Monoclinic Li2RuO3 from first principles

This crystal was built from Li2TaO3 (C2/m) by rearranging the Li and Ta atoms into a pattern of space group Immm, then replacing Ta by Ru, then rearranging the Ru and Li atoms into a pattern of space group C2.

We optimised the atoms and lattice with plane-wave r2SCAN in VASP, keeping the symmetry. For comparison we relaxed it with PBEsol (VASP).

Computing times, on virtual CPUs of a shared AMD EPYC server
Method | k-points | One run
r2SCAN (VASP) | 8×8×8 | not given
PBEsol (VASP) | 8×8×8 | not given
HSE06 (VASP) | 4×5×5 | not given
PBEsol+DMFT (w2dynamics) | 8×8×8 | 12 min on 8 CPUs
One run is the wall time to compute the 12-atom cell from scratch, at fixed geometry with those k-points, plus any analysis of its bands, orbitals and charges, which differs between methods. DMFT's k-points and times are for primitive cells, which can have fewer atoms, and one run covers its bands and all the iterations of its loop.

r2SCAN tends to overstate a metal's moments. r2SCAN often misses the gap of magnetic compounds like this one. Bulk Li2RuO3 (C2 order with 56% unlike pairs) was computed with parallel spins. At its relaxed geometry under PBEsol, one antiparallel start ends about 50 meV per magnetic atom higher, and no other order was tried. That test may not hold for r2SCAN, which finds much larger moments.

The crystal is monoclinic (C2/c). Its primitive cell in fractional coordinates:
a, b, c = 5.085, 5.147, 5.024 Å; α, β, γ = 59.19°, 100.97°, 111.81°
Ru 0 0.0053 0.9893
Ru 0.5 0.828 0.344
Li 0.5 0.4979 0.0042
Li 0 0.3354 0.3292
Li 0.5 0.1727 0.6547
Li 0 0.6607 0.6787
O 0.2472 0.7624 0.0126
O 0.7528 0.225 0.0126
O 0.25 0.4167 0.6667
O 0.75 0.9167 0.6667
O 0.2528 0.0709 0.3207
O 0.7472 0.6083 0.3207

At 0 K, the machine-learned potential MACE-MPA-0 finds no imaginary vibration at the zone centre.

Formation energy (eV/atom): r2SCAN gives −1.763
Spin moment per atom (μB): r2SCAN gives 0.33, PBEsol gives 0.18
Volume per atom (Å³): r2SCAN gives 8.74

It has no band gap in r2SCAN, and the states at the Fermi level are mainly Ru d and O p. Dynamical mean-field theory (PBEsol+DMFT in w2dynamics; U = 4.8 eV and J = 0.62 eV on Ru d; a static U of 8 eV on O p) describes the paramagnet at 600 K. Such results depend on U and J, and some true Mott insulators stay metals. The paramagnet is a metal whose quasiparticles are damped, so its mass enhancement is rough. It has a mass enhancement of 2.6 and unscreened d moments of up to 1.2 μB.

A sample of this composition has been made, with a cell that fits C2/m (Wang et al., 2014).